Crystal record: K2PbTiO4 (I-4m2)

This crystal was derived from Li2PbHfO4 (I-4m2; itself made from LiScO2 by substitution) by replacing Hf by Ti, then replacing Li by K.

Method
VASP relaxed the cell in PBE, with PBE PAW potentials (O, K_sv, Ti_sv, Pb_d), a 520 eV cutoff, Gaussian smearing of 0.1 eV. A copy was also relaxed with the machine-learned potential MACE-MPA-0.

Computing times, on virtual CPUs of a shared server
Method | k-points | One run
PBE (VASP) | 8×8×8 | 2.4 min on 2 CPUs
MACE-MPA-0 | n/a | under 1 s on 1 CPU
One run is the wall time to compute the 8-atom cell from scratch, at fixed geometry with those k-points, plus any analysis of its bands, orbitals and charges, which differs between methods.

The cell's proportions changed by 34% as it relaxed. A machine-learned potential finds that this structure, once disturbed, distorts and gains at least 425 meV per atom. Spin-orbit coupling is left out of the properties listed below, though the crystal holds Pb.

Properties
Band gap (eV): PBE gives 0.91
Formation energy (eV/atom): PBE gives −1.647, MACE-MPA-0 gives −1.764
Volume per atom (Å³): PBE gives 15.99, MACE-MPA-0 gives 16.14

In PBE the gap is nearly direct; the valence edge is mainly O p; the conduction edge is mainly Ti d.

Stability
At 0 K, MACE-MPA-0 finds it unstable, with imaginary vibration at the zone centre (down to 453i cm⁻¹).

Structure
The crystal is tetragonal, I-4m2 (No. 119), with a = 4.895 Å, c = 10.675 Å. Its sites are K 2a (0, 0, 0), 2d (1/2, 0, 1/4); O 4e (0, 0, 0.2620), 4f (0, 1/2, 0.0755); Ti 2c (0, 1/2, 1/4); Pb 2b (0, 0, 1/2). Ti has 6 O at 1.86 to 2.45 Å; Pb has 6 O at 2.54 to 2.58 Å.